Relaxed structures: TlHSnF6

In TlHSnF6, every Sn atom was replaced by Si, Ge, Hf or Pb. Each began in the structure of TlHSnF6, and the atoms and the lattice relaxed within its symmetry.

TlHGeF6 (P1), held on the lattice of TlHSnF6, relaxed in PBEsol (doubtful):
9
Lattice="4.8465 0.1326 0.0113 -1.4191 5.2854 -0.1098 -0.1554 -0.3098 5.8899" pbc="T T T"
F 2.384 1.075 1.567
F -0.659 2.791 2.051
H 0.293 2.821 2.471
F 1.528 2.962 2.95
F 4.287 0.625 3.179
Ge 2.869 1.703 3.154
F 1.943 0.64 4.226
F 3.5 2.679 4.508
Tl -0.157 -0.14 5.768
